Relaxed structures: WP

Films of WP with (001) faces were cut to different thicknesses. Each has the bulk's composition, and bare surfaces. The in-plane lattice was held at the bulk's, and all atoms relaxed.

The (001) surface of WP (Pnma), 6.2 Å film, relaxed in r2SCAN (VASP):
8
Lattice="5.7394 0 0 0 3.2693 0 0 0 18.4175" pbc="T T F"
P 4.037 0.817 6.587
W 5.718 2.452 7.366
W 2.814 2.452 8.024
P 1.052 0.817 8.831
P 4.688 2.452 9.586
W 2.926 0.817 10.394
W 0.022 0.817 11.052
P 1.703 2.452 11.83

The (001) surface of WP (Pnma), 9.3 Å film, relaxed in r2SCAN (VASP):
12
Lattice="5.7394 0 0 0 3.2693 0 0 0 21.5303" pbc="T T F"
P 4.002 0.817 6.56
W 5.704 2.452 7.406
W 2.775 2.452 7.974
P 1.007 0.817 8.842
P 4.647 2.452 9.626
W 2.92 0.817 10.32
W 0.05 0.817 11.21
P 1.778 2.452 11.904
P 3.877 0.817 12.689
W 5.645 2.452 13.556
W 2.835 2.452 14.125
P 1.133 0.817 14.971

The (001) surface of WP (Pnma), 12.5 Å film, relaxed in r2SCAN (VASP):
16
Lattice="5.7394 0 0 0 3.2693 0 0 0 24.6432" pbc="T T F"
P 4.052 0.817 6.572
W 0.017 2.452 7.404
W 2.829 2.452 7.994
P 1.068 0.817 8.835
P 4.688 2.452 9.615
W 2.964 0.817 10.354
W 0.084 0.817 11.173
P 1.81 2.452 11.889
P 3.929 0.817 12.754
W 5.655 2.452 13.47
W 2.775 2.452 14.289
P 1.051 0.817 15.029
P 4.672 2.452 15.808
W 2.91 0.817 16.649
W 5.722 0.817 17.239
P 1.687 2.452 18.071
